Relaxed structures: In5SnSb2AsTe

In In5SnSb2AsTe, every Sb atom was replaced by P or Bi. Each began in the structure of In5SnSb2AsTe, and the atoms and the lattice relaxed within its symmetry.

In5SnAsP2Te (P1), relaxed in PBEsol (VASP):
10
Lattice="-2.5378 5.6688 0.0021 -1.2347 2.8716 6.9593 5.0132 5.641 0.0281" pbc="T T T"
Sn 1.255 2.225 0.718
In 1.244 6.997 1.345
Te 2.441 9.518 2.198
In 0.14 3.286 2.997
As 1.227 5.632 3.615
In 1.141 10.806 4.452
P -2.57 7.307 4.947
In -0.091 6.882 5.575
P 1.252 8.978 6.243
In 3.705 8.5 6.826

In5SnBi2AsTe (P1), relaxed in PBEsol (VASP):
10
Lattice="-2.6671 5.979 0.0025 -1.3208 3.0188 7.3188 5.3267 5.9757 0.0044" pbc="T T T"
In -2.636 5.983 0.082
Sn 1.314 2.36 0.815
In 1.21 7.574 1.582
Te 2.611 10.067 2.307
In 0.116 3.669 2.959
As 1.315 5.939 3.681
In 1.129 11.366 4.467
Bi -2.652 7.735 5.142
In 0.063 6.915 5.812
Bi 1.282 9.433 6.623

In5SnBi2AsTe (P1), held on the lattice of In5SnSb2AsTe, relaxed in r2SCAN (VASP):
10
Lattice="-2.6496 5.9399 -0.0001 -1.313 2.9955 7.2673 5.3012 5.9408 0.0008" pbc="T T T"
In -2.615 5.947 0.08
Sn 1.309 2.345 0.812
In 1.206 7.519 1.56
Te 2.601 9.999 2.289
In 0.121 3.65 2.938
As 1.311 5.905 3.652
In 1.123 11.297 4.436
Bi -2.636 7.683 5.101
In 0.061 6.866 5.771
Bi 1.285 9.367 6.568

In5SnBi2AsTe (P1), held on the lattice of In5SnSb2AsTe, relaxed in PBEsol (VASP):
10
Lattice="-2.6348 5.9051 -0.0002 -1.3056 2.9778 7.2281 5.2706 5.9055 0.0007" pbc="T T T"
In -2.597 5.904 0.088
Sn 1.297 2.334 0.812
In 1.205 7.485 1.544
Te 2.584 9.939 2.279
In 0.111 3.638 2.922
As 1.307 5.876 3.627
In 1.12 11.225 4.413
Bi -2.621 7.642 5.071
In 0.056 6.817 5.736
Bi 1.278 9.302 6.533
